Relaxed structures from a DFT study of interstitial Si in AlSb (F-43m)

They can include metastable forms and reference structures, such as a clean host or a free molecule. Learned potentials proposed many of the starting structures, and made any amorphous part.

A periodic cell (Al64Sb64Si, charge -2), relaxed in r2SCAN+rVV10:
129
Lattice="-12.3163 0 12.3163 0 12.3163 12.3163 -12.3163 12.3163 0" pbc="T T T"
Sb -11.782 13.438 2.556
Al -6.144 3.075 3.084
Al -3.11 6.197 3.094
Al -6.136 9.172 3.079
Al -12.304 9.266 3.066
Al -15.293 12.344 3.071
Al -0.264 3.378 3.331
Sb -4.646 4.646 4.636
Sb -7.704 7.678 4.63
Sb -10.697 10.771 4.575
Sb -14.05 13.963 4.806
Al -12.308 12.344 6.04
Al -15.388 9.251 6.146
Al -9.246 3.073 6.184
Al -6.186 6.165 6.176
Al -0.021 6.197 6.183
Al -9.268 9.206 6.152
Al -3.1 9.265 6.177
Al -3.232 3.137 6.306
Sb -13.827 10.808 7.65
Sb -7.709 4.622 7.719
Sb -10.783 7.684 7.712
Sb -4.632 7.705 7.707
Sb -7.713 10.769 7.675
Sb -16.993 13.818 7.748
Sb -10.798 13.857 7.654
Sb -13.88 16.965 7.718
Al -15.395 6.165 9.23
Al -12.329 9.257 9.209
Al -6.161 9.268 9.235
Al -15.387 12.294 9.226
Al -9.247 12.328 9.201
Al -18.476 15.386 9.236
Al -12.325 15.393 9.213
Al -12.318 21.488 9.217
Al -12.312 3.087 9.269
Al -9.252 6.166 9.258
Al -3.101 6.168 9.261
Al -21.558 12.302 9.302
Sb -10.789 4.653 10.8
Sb -13.868 7.733 10.761
Sb -7.7 7.721 10.774
Sb -16.951 10.791 10.776
Sb -10.786 10.794 10.759
Sb -4.602 10.769 10.79
Sb -7.694 13.848 10.761
Sb -19.992 13.9 10.754
Sb -13.87 13.864 10.765
Sb -16.96 16.941 10.784
Sb -10.781 16.924 10.762
Sb -13.874 19.997 10.782
Al -15.365 3.074 12.327
Al -9.243 3.119 12.325
Al -12.324 6.215 12.307
Al -6.181 6.169 12.327
Al -15.418 9.248 12.31
Al -9.239 9.268 12.309
Al -18.536 12.301 12.316
Al -12.33 12.326 12.309
Al -6.134 12.33 12.317
Al -24.426 12.387 12.35
Al -15.422 15.392 12.317
Al -9.234 15.392 12.304
Al -12.317 18.467 12.313
Al -15.393 21.527 12.348
Si -22.228 13.292 12.991
Sb -13.911 4.728 13.835
Sb -16.934 7.681 13.843
Sb -16.972 13.851 13.845
Sb -13.819 23.092 13.781
Sb -10.786 7.744 13.858
Sb -19.966 10.68 13.882
Sb -13.877 10.791 13.855
Sb -7.69 10.796 13.857
Sb -10.785 13.863 13.854
Sb -4.589 13.856 13.871
Sb -13.87 16.93 13.853
Sb -7.693 16.924 13.855
Sb -20.036 16.974 13.867
Sb -16.953 20.003 13.86
Sb -10.777 20 13.851
Al -21.576 12.384 15.184
Al -9.236 6.215 15.397
Al -12.335 9.264 15.407
Al -15.427 12.327 15.396
Al -9.24 12.328 15.401
Al -18.504 15.406 15.386
Al -12.331 15.397 15.404
Al -15.397 18.483 15.403
Al -9.243 18.466 15.394
Al -18.457 21.574 15.402
Sb -16.957 10.769 16.93
Sb -10.783 10.792 16.95
Sb -20.071 13.849 16.863
Sb -13.868 13.849 16.944
Sb -7.697 13.862 16.946
Sb -16.942 16.931 16.926
Sb -10.782 16.928 16.948
Sb -20.007 20.049 16.941
Sb -13.844 20.031 16.92
Sb -16.899 23.123 16.905
Sb -13.877 7.727 16.951
Sb -23.083 17.045 16.98
Al -18.52 12.329 18.432
Al -21.573 15.39 18.429
Al -12.321 12.326 18.505
Al -15.41 15.395 18.484
Al -18.475 18.481 18.466
Al -12.331 18.481 18.476
Al -21.556 21.564 18.493
Al -18.475 24.61 18.465
Sb -13.854 10.767 20.036
Sb -16.934 13.82 20.011
Sb -20.015 16.916 19.984
Sb -13.853 16.926 20.021
Sb -23.087 19.997 20.008
Sb -16.931 20.023 20.002
Sb -20.024 23.106 20.029
Sb -10.772 13.85 20.053
Al -18.465 15.39 21.533
Al -21.542 18.456 21.538
Al -15.356 12.329 21.6
Al -18.476 21.551 21.55
Sb -23.126 22.999 23.048
Sb -16.917 16.917 23.084
Sb -20.009 19.992 23.082
Sb -13.788 13.848 23.154
Al -18.467 18.456 24.616
Al -21.545 21.54 24.62

A periodic cell (Al64Sb64Si, charge -1, atomic moments summing to 0.4 μB), relaxed in r2SCAN+rVV10:
129
Lattice="-12.3163 0 12.3163 0 12.3163 12.3163 -12.3163 12.3163 0" pbc="T T T"
Al -3.053 3.063 0.009
Sb -11.752 13.435 2.512
Al -6.147 3.08 3.088
Al -3.11 6.197 3.093
Al -6.129 9.182 3.086
Al -12.306 9.258 3.069
Al -15.334 12.341 3.09
Al -0.269 3.38 3.346
Sb -4.644 4.651 4.635
Sb -7.71 7.692 4.625
Sb -10.728 10.775 4.602
Sb -14.041 13.955 4.805
Al -15.39 9.243 6.15
Al -12.325 12.341 6.095
Al -9.24 3.079 6.177
Al -6.183 6.177 6.172
Al -0.015 6.194 6.188
Al -9.257 9.217 6.166
Al -3.093 9.258 6.171
Al -3.221 3.146 6.3
Sb -7.707 4.631 7.71
Sb -10.784 7.687 7.712
Sb -4.627 7.708 7.708
Sb -13.84 10.793 7.671
Sb -7.707 10.776 7.682
Sb -16.981 13.825 7.742
Sb -10.793 13.856 7.676
Sb -13.872 16.965 7.725
Al -6.141 3.093 9.218
Al -15.391 6.158 9.231
Al -12.322 9.252 9.224
Al -6.16 9.264 9.238
Al -15.386 12.306 9.232
Al -9.24 12.326 9.217
Al -12.323 15.396 9.226
Al -12.326 21.499 9.209
Al -12.315 3.087 9.251
Al -9.248 6.164 9.256
Al -3.094 6.174 9.264
Al -21.536 12.321 9.268
Sb -19.963 13.906 10.727
Sb -10.787 4.636 10.792
Sb -13.863 7.72 10.765
Sb -7.702 7.72 10.776
Sb -16.936 10.782 10.769
Sb -10.782 10.794 10.767
Sb -4.607 10.778 10.787
Sb -13.864 13.864 10.774
Sb -7.692 13.853 10.768
Sb -16.95 16.945 10.786
Sb -10.776 16.926 10.768
Sb -13.864 20.007 10.79
Al -9.218 3.103 12.296
Al -12.315 6.198 12.309
Al -6.18 6.166 12.323
Al -15.405 9.246 12.312
Al -9.239 9.264 12.313
Al -24.472 12.293 12.307
Al -18.5 12.318 12.294
Al -12.322 12.328 12.316
Al -6.142 12.328 12.32
Al -15.413 15.395 12.318
Al -9.231 15.393 12.31
Al -12.314 18.466 12.316
Al -6.146 18.451 12.304
Al -15.405 21.535 12.335
Si -22.25 13.27 13.012
Sb -13.913 4.714 13.834
Sb -16.933 7.686 13.838
Sb -19.938 10.686 13.845
Sb -16.957 13.852 13.848
Sb -13.843 23.09 13.809
Sb -10.783 7.732 13.857
Sb -13.867 10.79 13.855
Sb -7.694 10.795 13.859
Sb -10.78 13.867 13.857
Sb -4.598 13.856 13.873
Sb -13.865 16.931 13.855
Sb -7.69 16.925 13.857
Sb -20.032 16.954 13.862
Sb -16.952 20.004 13.86
Sb -10.773 20.003 13.853
Al -21.542 12.295 15.229
Al -9.235 6.199 15.391
Al -12.327 9.259 15.405
Al -6.149 9.254 15.398
Al -15.415 12.323 15.396
Al -9.239 12.329 15.4
Al -18.493 15.401 15.387
Al -12.326 15.398 15.404
Al -15.397 18.48 15.399
Al -9.238 18.465 15.395
Sb -13.867 7.719 16.947
Sb -16.95 10.774 16.932
Sb -10.778 10.79 16.944
Sb -20.063 13.841 16.864
Sb -13.863 13.85 16.941
Sb -7.696 13.864 16.943
Sb -16.94 16.931 16.927
Sb -10.778 16.93 16.945
Sb -20.009 20.039 16.938
Sb -13.846 20.024 16.922
Sb -16.914 23.11 16.919
Sb -23.073 17.029 16.989
Al -18.508 12.328 18.441
Al -21.563 15.379 18.445
Al -9.237 9.249 18.484
Al -12.317 12.324 18.494
Al -15.406 15.393 18.476
Al -18.476 18.475 18.465
Al -12.323 18.479 18.473
Al -18.475 24.622 18.467
Sb -13.854 10.774 20.027
Sb -16.931 13.833 20.01
Sb -10.771 13.854 20.037
Sb -20.01 16.913 19.991
Sb -13.857 16.929 20.008
Sb -23.079 20.003 20.012
Sb -16.929 20.013 20.002
Sb -20.013 23.1 20.021
Al -18.464 15.388 21.54
Al -21.542 18.453 21.54
Al -18.469 21.549 21.547
Al -15.363 12.328 21.588
Sb -23.085 23.002 23.02
Sb -13.788 13.842 23.142
Sb -16.913 16.912 23.086
Sb -19.998 19.987 23.078
Al -21.537 21.528 24.617

A periodic cell (Al64Sb64Si, charge +1, atomic moments summing to 0.4 μB), relaxed in r2SCAN+rVV10:
129
Lattice="-12.3163 0 12.3163 0 12.3163 12.3163 -12.3163 12.3163 0" pbc="T T T"
Al -9.234 6.171 3.079
Al -3.098 6.161 3.087
Al -9.226 12.292 3.064
Sb -4.618 4.604 4.621
Sb -7.685 7.695 4.62
Sb -10.777 10.767 4.608
Sb -13.833 13.842 4.602
Al -18.461 12.317 6.149
Al -6.188 12.307 6.14
Al -15.361 15.397 6.14
Al -9.221 3.105 6.163
Al -6.139 6.161 6.154
Al -9.235 9.225 6.153
Al -3.087 9.235 6.158
Al -12.307 12.304 6.158
Al -9.249 15.391 6.158
Sb -7.652 4.601 7.7
Sb -10.772 7.677 7.696
Sb -4.61 7.693 7.705
Sb -13.841 10.756 7.693
Sb -7.708 10.766 7.695
Sb -16.882 13.836 7.666
Sb -10.777 13.845 7.698
Sb -13.841 16.935 7.699
Al -9.21 6.133 9.206
Al -18.46 9.226 9.239
Al -12.305 9.22 9.239
Al -6.186 9.207 9.229
Al -15.365 12.304 9.235
Al -9.241 12.306 9.237
Al -3.202 12.27 9.202
Al -18.353 15.419 9.203
Al -12.306 15.393 9.239
Al -6.186 15.396 9.235
Al -15.362 18.492 9.236
Al -9.246 18.481 9.237
Al -21.441 12.339 9.26
Si -10.776 1.659 10.788
Sb -10.777 4.603 10.778
Sb -13.841 7.671 10.773
Sb -7.715 7.671 10.781
Sb -16.883 10.735 10.764
Sb -4.67 10.735 10.789
Sb -10.777 10.765 10.777
Sb -19.796 13.838 10.775
Sb -13.84 13.85 10.777
Sb -7.712 13.851 10.777
Sb -10.776 16.941 10.778
Sb -16.884 16.958 10.788
Sb -13.834 20.034 10.784
Al -12.345 6.134 12.348
Al -15.37 9.206 12.328
Al -9.25 9.221 12.315
Al -3.092 9.226 12.313
Al -21.543 9.258 12.332
Al -12.312 12.305 12.319
Al -6.188 12.304 12.319
Al -0.115 12.337 12.294
Al -21.417 15.355 12.289
Al -15.365 15.393 12.32
Al -9.246 15.393 12.317
Al -18.461 18.471 12.309
Al -12.306 18.481 12.319
Al -6.19 18.494 12.322
Al -18.352 12.269 12.352
Al -3.198 15.419 12.35
Sb -19.983 10.784 13.848
Sb -23.102 13.861 13.838
Sb -13.901 4.602 13.855
Sb -16.946 7.696 13.858
Sb -10.783 7.678 13.858
Sb -13.846 10.765 13.86
Sb -7.713 10.756 13.861
Sb -10.775 13.846 13.857
Sb -4.671 13.837 13.887
Sb -16.885 13.861 13.883
Sb -19.986 16.944 13.874
Sb -13.838 16.938 13.861
Sb -7.712 16.937 13.857
Sb -16.933 20.001 13.858
Sb -10.775 20.031 13.855
Sb -13.883 23.076 13.872
Al -12.333 3.106 15.391
Al -18.464 9.241 15.406
Al -12.32 9.225 15.403
Al -15.365 12.308 15.415
Al -9.246 12.304 15.396
Al -3.093 12.317 15.403
Al -18.462 15.379 15.4
Al -12.303 15.393 15.397
Al -6.191 15.398 15.415
Al -21.552 18.471 15.4
Al -15.395 18.46 15.395
Al -18.473 21.544 15.392
Al -12.326 21.544 15.402
Sb -13.867 7.693 16.939
Sb -16.93 10.785 16.94
Sb -10.777 10.767 16.947
Sb -20.036 13.857 16.918
Sb -23.097 16.941 16.936
Sb -16.935 16.924 16.934
Sb -10.771 16.942 16.935
Sb -20.005 20.002 16.933
Sb -13.864 20.001 16.936
Sb -16.935 23.081 16.934
Sb -7.72 13.843 16.951
Sb -13.832 13.858 16.951
Al -12.318 6.169 18.479
Al -12.326 12.293 18.49
Al -15.407 15.38 18.469
Al -18.475 18.459 18.475
Al -12.319 18.47 18.471
Al -21.542 21.545 18.469
Al -15.396 21.544 18.477
Sb -13.884 10.784 20.024
Sb -16.984 13.863 19.987
Sb -10.767 13.862 20.033
Sb -20.032 16.938 20.01
Sb -13.885 16.944 19.998
Sb -23.092 20.031 20.016
Sb -16.937 20.002 20.009
Sb -19.986 23.078 20
Al -12.323 9.259 21.54
Al -12.449 15.355 21.581
Al -15.41 18.472 21.56
Sb -14.072 13.838 23.094
Sb -16.985 16.96 23.085
Sb -20.033 20.034 23.087
Sb -23.091 23.13 23.095

A periodic cell (Al27Sb27Si, charge +2), relaxed in r2SCAN+rVV10:
55
Lattice="9.2372 0 -9.2372 0 9.2372 -9.2372 9.2372 9.2372 0" pbc="T T T"
Al 15.313 15.356 -18.398
Al 18.385 18.439 -18.419
Sb 10.703 10.736 -16.897
Sb 13.776 13.798 -16.908
Sb 16.862 16.894 -16.896
Al 12.236 9.213 -15.362
Al 15.365 12.322 -15.374
Al 12.272 15.357 -15.376
Al 15.318 18.418 -15.364
Al 18.377 15.379 -15.335
Sb 13.893 10.686 -13.898
Sb 10.729 7.674 -13.807
Sb 7.605 10.727 -13.831
Sb 10.72 13.796 -13.842
Sb 16.887 13.819 -13.799
Sb 13.783 16.892 -13.831
Al 12.344 12.182 -12.374
Al 12.242 6.123 -12.263
Al 9.113 9.178 -12.299
Al 6.054 12.225 -12.296
Al 18.422 12.288 -12.262
Al 15.335 15.372 -12.313
Al 12.263 18.424 -12.294
Al 15.348 9.206 -12.244
Al 10.752 13.803 -10.809
Sb 13.806 13.804 -10.765
Sb 10.714 4.589 -10.732
Sb 7.623 7.64 -10.735
Sb 13.793 7.66 -10.744
Sb 4.525 10.729 -10.729
Sb 10.694 10.727 -10.725
Sb 16.882 10.752 -10.735
Sb 7.635 13.789 -10.73
Sb 10.699 16.898 -10.74
Al 12.229 3.034 -9.201
Al 9.168 6.108 -9.204
Al 3.093 6.18 -9.154
Al 6.107 9.214 -9.236
Si 9.176 12.266 -9.178
Al 15.338 12.262 -9.185
Al 12.269 9.169 -9.149
Sb 7.628 4.59 -7.658
Sb 10.698 7.639 -7.657
Sb 13.798 10.736 -7.656
Sb 4.597 7.721 -7.632
Sb 7.633 10.743 -7.649
Sb 10.713 13.808 -7.647
Al 9.138 3.012 -6.131
Al 6.102 6.118 -6.125
Al 9.216 9.216 -6.126
Al 12.279 12.231 -6.087
Sb 4.556 4.614 -4.576
Sb 7.604 7.731 -4.627
Sb 10.71 10.74 -4.557
Al 9.115 6.176 -3.128

A periodic cell (Al27Sb27Si), relaxed in r2SCAN+rVV10:
55
Lattice="9.2372 0 -9.2372 0 9.2372 -9.2372 9.2372 9.2372 0" pbc="T T T"
Al 15.332 15.361 -18.436
Sb 10.658 10.78 -16.949
Sb 13.824 13.807 -16.884
Sb 16.819 16.898 -16.843
Al 12.216 9.28 -15.412
Al 6.122 9.229 -15.289
Al 12.333 15.368 -15.319
Sb 10.824 7.653 -13.88
Sb 13.779 10.811 -13.858
Sb 16.963 13.81 -13.865
Sb 7.73 10.744 -13.796
Sb 10.705 13.911 -13.797
Sb 13.858 16.894 -13.742
Al 9.436 9.278 -12.341
Al 15.3 9.25 -12.314
Al 6.114 12.227 -12.29
Al 12.296 12.409 -12.289
Al 6.336 6.188 -12.246
Al 12.244 18.244 -12.064
Sb 10.813 4.541 -10.76
Sb 8.017 7.697 -10.819
Sb 16.803 10.849 -10.793
Sb 13.822 7.683 -10.748
Sb 4.605 10.695 -10.717
Sb 10.843 10.84 -10.72
Sb 7.601 13.786 -10.738
Sb 13.908 13.904 -10.72
Sb 10.33 16.959 -10.707
Si 4.584 7.424 -10.503
Al 6.244 9.037 -9.346
Al 11.99 15.498 -9.252
Al 9.376 6.127 -9.194
Al 12.333 9.242 -9.185
Al 18.185 9.307 -9.159
Al 3.075 12.25 -9.192
Al 9.183 12.273 -9.208
Al 6.153 3.117 -9.143
Sb 7.719 4.671 -7.673
Sb 4.533 7.703 -7.669
Sb 7.651 10.686 -7.715
Sb 10.741 13.775 -7.654
Sb 10.827 7.703 -7.613
Sb 13.858 10.782 -7.628
Al 6.088 6.126 -6.167
Al 6.168 12.266 -6.155
Al 9.227 15.374 -6.154
Al 9.204 3.097 -6.109
Al 9.236 9.25 -6.122
Al 12.265 12.246 -6.079
Sb 7.58 7.736 -4.665
Sb 4.606 4.562 -4.597
Sb 10.81 10.663 -4.497
Al 3.082 6.116 -3.057
Al 9.008 6.134 -3.098
Al 9.246 12.271 -3.071

A periodic cell (Al64Sb64Si), relaxed in r2SCAN+rVV10:
129
Lattice="-12.3163 0 12.3163 0 12.3163 12.3163 -12.3163 12.3163 0" pbc="T T T"
Si -7.712 7.849 1.563
Al -6.184 3.133 3.087
Al -9.269 12.258 3.105
Al -12.261 15.337 3.09
Sb -4.579 4.641 4.583
Sb -7.721 7.729 4.562
Sb -10.863 10.738 4.59
Sb -13.875 13.854 4.604
Al -3.083 3.079 6.148
Al -6.179 6.139 6.093
Al -9.267 9.259 6.119
Al -12.347 12.311 6.149
Al -6.174 0.011 6.166
Al -9.237 15.385 6.172
Al -12.264 18.466 6.216
Sb -4.677 7.705 7.643
Sb -7.701 4.603 7.663
Sb -10.749 7.679 7.655
Sb -13.862 10.761 7.693
Sb -7.724 10.787 7.671
Sb -16.924 13.851 7.695
Sb -10.805 13.856 7.687
Sb -13.871 16.938 7.695
Al -6.168 3.062 9.221
Al -9.228 6.143 9.214
Al -15.389 6.169 9.241
Al -3.152 6.15 9.184
Al -12.258 9.239 9.187
Al -6.193 9.236 9.21
Al -0.021 9.242 9.244
Al -15.39 12.302 9.236
Al -9.243 12.338 9.225
Al -3.095 12.314 9.238
Al -12.336 15.394 9.235
Al -18.48 9.252 9.278
Al -9.242 18.463 9.3
Sb -13.755 7.682 10.714
Sb -13.956 20.028 10.709
Sb -10.75 4.59 10.76
Sb -7.713 7.694 10.764
Sb -16.874 10.734 10.8
Sb -10.768 10.794 10.765
Sb -4.67 10.789 10.757
Sb -20.006 13.819 10.769
Sb -13.868 13.854 10.777
Sb -7.717 13.897 10.768
Sb -16.964 16.926 10.766
Sb -10.843 16.959 10.8
Al -15.403 3.098 12.312
Al -12.274 6.135 12.304
Al -6.182 6.152 12.31
Al -9.239 9.245 12.307
Al -3.138 9.245 12.296
Al -15.168 9.282 12.267
Al -18.459 12.26 12.289
Al -6.194 12.34 12.305
Al -0.025 12.306 12.316
Al -12.263 12.376 12.311
Al -15.466 15.343 12.304
Al -21.538 15.363 12.31
Al -9.237 15.462 12.308
Al -12.542 18.416 12.269
Al -18.325 6.309 12.449
Al -9.423 21.426 12.46
Sb -13.764 4.545 13.844
Sb -16.517 7.686 13.845
Sb -10.773 7.703 13.85
Sb -23.065 13.806 13.844
Sb -4.674 13.908 13.839
Sb -13.963 23.148 13.834
Sb -20.026 10.75 13.853
Sb -7.712 10.79 13.854
Sb -13.769 10.851 13.875
Sb -16.983 13.813 13.862
Sb -10.743 13.914 13.867
Sb -20.03 16.926 13.855
Sb -13.966 16.866 13.867
Sb -7.702 17.031 13.854
Sb -16.967 20.014 13.852
Sb -11.184 19.993 13.862
Al -18.288 9.105 15.241
Al -9.401 18.606 15.296
Al -15.182 6.096 15.444
Al -9.246 6.156 15.397
Al -6.182 9.24 15.396
Al -12.284 9.25 15.408
Al -15.4 12.313 15.399
Al -9.234 12.34 15.401
Al -3.157 12.363 15.388
Al -18.511 15.37 15.396
Al -12.342 15.403 15.397
Al -15.461 18.453 15.404
Al -12.552 21.58 15.436
Sb -16.947 10.755 16.907
Sb -20.041 13.823 16.938
Sb -13.87 13.858 16.938
Sb -7.705 13.886 16.944
Sb -23.085 16.925 16.947
Sb -16.985 16.911 16.949
Sb -10.798 16.956 16.914
Sb -20.029 20.014 16.942
Sb -16.966 23.102 16.938
Sb -13.773 7.712 17.003
Sb -10.758 10.794 16.953
Sb -13.968 19.989 16.994
Al -15.402 9.238 18.464
Al -18.47 12.304 18.462
Al -12.333 12.315 18.476
Al -15.409 15.394 18.48
Al -9.284 15.399 18.467
Al -18.504 18.469 18.492
Al -12.341 18.468 18.469
Al -21.545 21.56 18.495
Al -15.464 21.558 18.513
Sb -13.874 10.775 20.013
Sb -10.796 13.846 20.026
Sb -16.949 13.856 20.017
Sb -20.031 16.934 20.048
Sb -13.869 16.933 20.018
Sb -16.982 20.008 20.05
Sb -20.015 23.102 20.04
Sb -23.061 20.028 20.065
Al -18.453 15.421 21.573
Al -12.336 15.388 21.56
Al -21.586 24.61 21.575
Sb -13.877 13.853 23.1
Sb -16.935 16.983 23.116
Sb -23.111 23.064 23.128
Sb -20.018 20.037 23.159

A periodic cell (Al27Sb27Si), relaxed in r2SCAN+rVV10:
55
Lattice="9.2372 0 -9.2372 0 9.2372 -9.2372 9.2372 9.2372 0" pbc="T T T"
Sb 10.809 10.811 -16.888
Sb 13.817 13.823 -16.93
Sb 16.724 16.954 -16.87
Al 9.266 6.213 -15.403
Al 12.331 9.251 -15.366
Al 15.384 12.312 -15.389
Sb 10.772 13.825 -13.874
Sb 16.929 13.868 -13.869
Sb 13.823 16.908 -13.873
Sb 10.776 7.716 -13.848
Sb 7.688 10.804 -13.823
Sb 13.881 10.778 -13.818
Al 12.3 6.162 -12.315
Al 9.217 9.223 -12.319
Al 15.428 9.25 -12.271
Al 12.315 12.313 -12.31
Al 18.435 12.313 -12.297
Al 15.376 15.376 -12.318
Al 6.213 12.359 -12.241
Sb 10.821 16.96 -10.976
Sb 10.76 4.618 -10.786
Sb 7.674 7.691 -10.786
Sb 13.837 7.708 -10.786
Sb 4.628 10.801 -10.775
Sb 10.77 10.752 -10.799
Sb 13.829 13.869 -10.759
Sb 16.996 10.733 -10.696
Sb 7.745 13.908 -10.711
Al 15.399 12.314 -9.254
Al 12.291 3.075 -9.249
Al 9.211 6.146 -9.246
Al 15.315 6.136 -9.231
Al 3.05 6.218 -9.193
Al 6.134 9.219 -9.248
Al 12.293 9.223 -9.24
Al 9.213 12.234 -9.246
Al 0.117 9.176 -9.1
Si 9.745 15.959 -8.721
Sb 7.676 4.618 -7.694
Sb 4.611 7.716 -7.684
Sb 10.749 7.689 -7.711
Sb 7.654 10.749 -7.7
Sb 13.829 10.786 -7.719
Sb 10.79 13.694 -7.668
Al 9.215 3.077 -6.162
Al 12.279 6.139 -6.182
Al 6.143 6.163 -6.159
Al 9.214 9.223 -6.173
Al 6.049 0.093 -6.054
Al 3.156 3.033 -6.065
Sb 4.649 4.634 -4.572
Sb 7.675 7.706 -4.622
Sb 10.731 10.787 -4.633
Al 3.163 0.094 -3.18
Al 9.227 6.136 -3.141

A periodic cell (Al27Sb27Si, charge -1, atomic moments summing to 0.4 μB), relaxed in r2SCAN+rVV10:
55
Lattice="9.2372 0 -9.2372 0 9.2372 -9.2372 9.2372 9.2372 0" pbc="T T T"
Sb 10.813 10.749 -16.906
Sb 13.884 13.843 -16.884
Sb 16.988 16.887 -16.914
Al 6.216 9.19 -15.357
Al 9.258 12.293 -15.415
Al 12.321 15.384 -15.382
Sb 10.93 7.654 -13.917
Sb 7.816 10.711 -13.851
Sb 16.974 13.799 -13.873
Sb 13.901 10.75 -13.822
Sb 10.805 13.814 -13.848
Sb 13.889 16.877 -13.831
Al 9.303 9.004 -12.336
Al 3.131 9.203 -12.271
Al 6.219 12.155 -12.259
Al 12.33 12.266 -12.288
Al 9.269 15.326 -12.28
Al 6.268 6.12 -12.245
Si 8.553 6.802 -11.443
Sb 6.768 8.678 -11.213
Sb 10.768 10.671 -10.795
Sb 13.895 13.827 -10.754
Sb 10.806 16.892 -10.752
Sb 10.823 4.615 -10.729
Sb 13.895 7.656 -10.747
Sb 16.982 10.769 -10.744
Sb 4.49 10.872 -10.676
Sb 7.719 13.779 -10.75
Al 6.186 3.054 -9.199
Al 12.262 3.137 -9.156
Al 9.215 6.158 -9.248
Al 0.038 9.208 -9.211
Al 12.346 9.209 -9.216
Al 9.259 12.219 -9.232
Al 6.197 15.346 -9.208
Al 12.323 15.327 -9.217
Al 5.902 9.367 -8.925
Sb 7.715 4.621 -7.681
Sb 10.773 7.677 -7.697
Sb 13.905 10.725 -7.667
Sb 10.797 13.764 -7.686
Sb 4.598 7.569 -7.596
Sb 7.726 10.745 -7.626
Al 3.159 9.219 -6.162
Al 3.132 3.032 -6.124
Al 0.072 6.11 -6.139
Al 6.206 6.092 -6.074
Al 9.276 9.201 -6.11
Al 6.191 12.283 -6.128
Sb 4.701 4.518 -4.551
Sb 7.738 7.664 -4.564
Sb 10.818 10.744 -4.575
Al 3.141 6.094 -3.066
Al 0.057 3.075 -3.046
Al 6.199 9.213 -3.03

A periodic cell (Al27Sb27Si, charge -1, atomic moments summing to 0.4 μB), relaxed in r2SCAN+rVV10:
55
Lattice="9.2372 0 -9.2372 0 9.2372 -9.2372 9.2372 9.2372 0" pbc="T T T"
Al 18.456 18.433 -18.44
Sb 10.746 10.773 -16.922
Sb 13.787 13.94 -16.902
Sb 16.93 16.862 -16.916
Al 15.269 12.362 -15.36
Al 15.417 18.455 -15.422
Sb 10.736 7.6 -13.908
Sb 13.83 10.724 -13.892
Sb 7.647 10.817 -13.881
Sb 10.736 13.947 -13.91
Sb 16.888 13.819 -13.796
Sb 13.847 17.012 -13.805
Al 12.326 12.363 -12.493
Al 9.198 9.199 -12.448
Al 6.136 6.181 -12.298
Al 15.37 9.225 -12.312
Al 9.163 3.142 -12.106
Al 3.069 9.197 -12.139
Sb 10.8 10.784 -11.074
Sb 13.841 7.677 -10.781
Sb 7.664 7.771 -10.785
Sb 13.846 13.812 -10.817
Sb 10.761 4.718 -10.684
Sb 16.894 10.732 -10.722
Sb 4.62 10.824 -10.72
Sb 7.739 13.768 -10.702
Sb 10.752 16.841 -10.7
Al 12.302 9.379 -9.344
Al 9.307 12.053 -9.26
Al 6.151 15.357 -9.259
Al 6.211 3.114 -9.237
Al 12.285 3.108 -9.192
Al 9.209 6.29 -9.204
Al 6.088 9.222 -9.185
Al 12.295 15.264 -9.218
Sb 7.699 4.695 -7.696
Sb 4.566 7.621 -7.702
Sb 10.761 7.826 -7.669
Si 10.727 10.657 -7.666
Sb 13.952 10.799 -7.732
Sb 10.753 13.729 -7.684
Sb 7.532 10.826 -7.638
Al 9.213 3.107 -6.171
Al 3.033 9.185 -6.176
Al 9.197 15.264 -6.169
Al 6.099 6.117 -6.108
Al 12.299 6.286 -6.133
Al 12.177 12.023 -6.11
Al 9.188 9.436 -6.014
Sb 4.506 4.513 -4.68
Sb 7.663 7.684 -4.608
Sb 10.701 10.786 -4.253
Al 6.129 3.131 -3.07
Al 3.081 6.122 -3.095
Al 9.174 6.132 -3.045

A periodic cell (Al27Sb27Si, charge -1, atomic moments summing to 0.4 μB), relaxed in r2SCAN+rVV10:
55
Lattice="9.2372 0 -9.2372 0 9.2372 -9.2372 9.2372 9.2372 0" pbc="T T T"
Sb 10.723 10.763 -16.989
Sb 13.829 13.799 -17.01
Sb 16.887 16.897 -17.005
Sb 10.729 7.664 -13.899
Sb 7.662 10.727 -13.897
Sb 13.8 10.769 -13.916
Sb 16.863 13.848 -13.909
Sb 10.742 13.853 -13.914
Sb 13.848 16.883 -13.888
Al 6.172 6.167 -12.31
Al 9.215 9.216 -12.334
Al 12.285 12.308 -12.348
Al 18.36 12.335 -12.323
Sb 10.682 4.565 -10.867
Sb 13.88 7.678 -10.945
Sb 4.556 10.732 -10.848
Sb 10.783 10.724 -10.788
Sb 16.876 10.758 -10.821
Sb 7.661 13.796 -10.826
Sb 13.848 13.844 -10.812
Sb 10.733 16.908 -10.825
Sb 7.726 7.683 -10.737
Al 6.192 3.109 -9.26
Al 12.353 9.109 -9.312
Al 6.095 9.207 -9.292
Al 9.211 12.263 -9.281
Al 12.267 15.35 -9.284
Al 9.331 6.17 -9.197
Si 11.588 6.784 -8.659
Sb 7.598 10.782 -7.76
Sb 13.869 10.768 -7.803
Sb 7.711 4.661 -7.705
Sb 4.554 7.674 -7.743
Sb 10.734 13.806 -7.732
Sb 11.234 8.633 -6.834
Al 12.257 6.142 -6.272
Al 9.193 3.053 -6.182
Al 6.062 6.1 -6.206
Al 3.015 9.216 -6.203
Al 15.351 9.205 -6.219
Al 12.239 12.188 -6.222
Al 6.097 12.299 -6.215
Al 9.186 15.364 -6.21
Al 8.92 9.339 -6.017
Sb 4.532 4.533 -4.699
Sb 7.586 7.603 -4.629
Sb 10.643 10.834 -4.557
Al 6.142 9.236 -3.182
Al 12.25 9.203 -3.167
Al 6.107 3.037 -3.141
Al 3.029 6.089 -3.137
Al 9.198 6.116 -3.113
Al 3.015 3.053 -0.092
Al 6.105 6.127 -0.091
Al 9.187 9.215 -0.054
